EuRhGa (Pnma)

The starting structure is that of ErRhGa (Pnma), with Er replaced by Eu.

Method
VASP relaxed the atoms and the lattice in PBE+U, with PBE PAW potentials (Ga_d, Rh_pv, Eu), a 520 eV cutoff, Gaussian smearing of 0.1 eV, U = 6 eV on Eu f and 4×6×4 k-points along the computed cell's own vectors. The spins are collinear and spin–orbit coupling is left out, so no moment has an orbital part. An atom's moment is the part within a sphere round it, so the atoms' moments needn't add up to the cell's. In a test, a search of spin orders like the one below ended with antiparallel spins for three in four known antiferromagnets, and with parallel ones for seven in eight ferromagnets.

Computing times, on virtual CPUs of a shared Intel Xeon server
Method | k-points | Work | Runs | Total CPU time
PBE+U (VASP) | 4×6×4 | 1 cell of 12 atoms, relaxed | 7 | 130 h
A total includes any relaxation, mostly from another method's geometry, and further runs for band edges, spin states, other properties or references, whose cells and meshes can differ.

The PBE+U formation energy is against the pure elements, each relaxed by the same method, and has no fitted corrections. In a test on known compounds, such values lay typically 0.05 eV per atom from measured enthalpies, and over 0.18 in one case of ten. It doesn't show whether the crystal is stable against other compounds.

Results
Net spin moment of the 12-atom cell: PBE+U gives 28.42 μB
Formation energy: PBE+U gives −0.599 eV/atom
Volume: PBE+U gives 21.14 Å³ per atom

In PBE+U the state given has parallel spins, and no gap or one of under 0.1 eV. Its spins started with sizes of 7 μB on Eu. The crystal was first relaxed from a start with parallel spins, and two other patterns of signs were then tried at that geometry. The first state is the one given. The nearest other had antiparallel spins that cancel, and lay 1 meV per atom of Eu above it. So small a difference leaves the true order open. The relaxation kept the symmetry of the atoms and their starting spins. Any distortions of under 0.02 Å were then averaged out.

Structure
The crystal is orthorhombic, Pnma (No. 62), with a = 7.600 Å, b = 4.593 Å, c = 7.267 Å. These and the sites are of the conventional cell, and the computed one has 12 atoms.

Element | Site | Position | Spin moment in PBE+U (μB)
Ga | 4c | 0.3190, 1/4, 0.3995 | 0.00
Rh | 4c | 0.1589, 1/4, 0.0785 | −0.06
Eu | 4c | 0.0163, 3/4, 0.3142 | 6.73